Orthorhombic MnRu3 from first principles

MnRu3 was modelled from MnFe3 (Pmmn) by replacing Fe by Ru.

Method
We optimised the atoms and lattice with plane-wave PBEsol in VASP, keeping the symmetry. For comparison we relaxed it with the machine-learned potential SevenNet-0.

Computing times, on virtual CPUs of a shared Intel Xeon server
Method | k-points | One run
PBEsol (VASP) | 10×8×9 | 70 s on 6 CPUs
r2SCAN (VASP) | 10×8×9 | 4.6 min on 8 CPUs
SevenNet-0 | n/a | under 1 s on 1 CPU
One run is the wall time to compute the 8-atom cell from scratch, at fixed geometry with those k-points, plus any analysis of its bands, orbitals and charges, which differs between methods.

The properties listed below are for a state with no moment on Mn. The formation energy's elemental references include antiferromagnetic fcc Mn. The density of states is a broadened average over interpolated bands, and can be 20% or more from the value at the Fermi level itself.

Properties
Property | PBEsol | SevenNet-0
Formation energy (eV/atom) | −0.014 | −0.001
Volume per atom (Å³) | 12.63 | 13.39
Bulk modulus (GPa) | n/a | 277
Density of states at E_F (states/eV per atom) | 0.92 | n/a

It has no band gap in PBEsol, and the states at the Fermi level are mainly Ru d and Mn d.

Stability
At 0 K, SevenNet-0 finds no imaginary vibration in a supercell of 64 atoms.

Structure
The crystal is orthorhombic (Pmmn). Its primitive cell in extended XYZ format, in Å:
8
Lattice="4.163 0 0 0 5.2899 0 0 0 4.5894" pbc="T T T"
Mn 2.082 2.645 0.75
Mn 0 0 3.839
Ru 2.082 0 0.723
Ru 0 2.645 3.866
Ru 2.082 1.314 3.08
Ru 0 1.331 1.509
Ru 2.082 3.976 3.08
Ru 0 3.959 1.509